Relaxed structures: Sn2NF

A uniaxial stress strained Sn2NF along [100]. Positive strain is tensile. Indices refer to the conventional cell of the ordered crystal (Pmn21). The atoms and the rest of the lattice relaxed, so that the only stress is the imposed one.

Sn2NF (Pmn21), -1% uniaxial strain along [100], relaxed in rev-vdW-DF2 (VASP):
{"group": "Pmn2_1", "cell": {"a": 3.444, "b": 9.29, "c": 4.69}, "sites": [["F", "2a", 0, 0.8751, 0.4794], ["N", "2a", 0, 0.3968, 0.0198], ["Sn", "2a", 0, 0.1937, 0.278], ["Sn", "2a", 0, 0.614, 0.2227]]}

Sn2NF (Pmn21), -2% uniaxial strain along [100], relaxed in rev-vdW-DF2 (VASP):
{"group": "Pmn2_1", "cell": {"a": 3.41, "b": 9.299, "c": 4.707}, "sites": [["F", "2a", 0, 0.8755, 0.4759], ["N", "2a", 0, 0.3967, 0.022], ["Sn", "2a", 0, 0.1933, 0.2782], ["Sn", "2a", 0, 0.6139, 0.224]]}

Sn2NF (Pmn21), -3% uniaxial strain along [100], relaxed in rev-vdW-DF2 (VASP):
{"group": "Pmn2_1", "cell": {"a": 3.375, "b": 9.306, "c": 4.724}, "sites": [["F", "2a", 0, 0.8759, 0.4723], ["N", "2a", 0, 0.3967, 0.0242], ["Sn", "2a", 0, 0.1929, 0.2783], ["Sn", "2a", 0, 0.6138, 0.2252]]}

Sn2NF (Pmn21), -3% uniaxial strain along [100], other dimensions held, relaxed in rev-vdW-DF2 (VASP):
{"group": "Pmn2_1", "cell": {"a": 3.375, "b": 9.28, "c": 4.674}, "sites": [["F", "2a", 0, 0.8768, 0.4695], ["N", "2a", 0, 0.3962, 0.0251], ["Sn", "2a", 0, 0.1912, 0.281], ["Sn", "2a", 0, 0.6142, 0.2244]]}
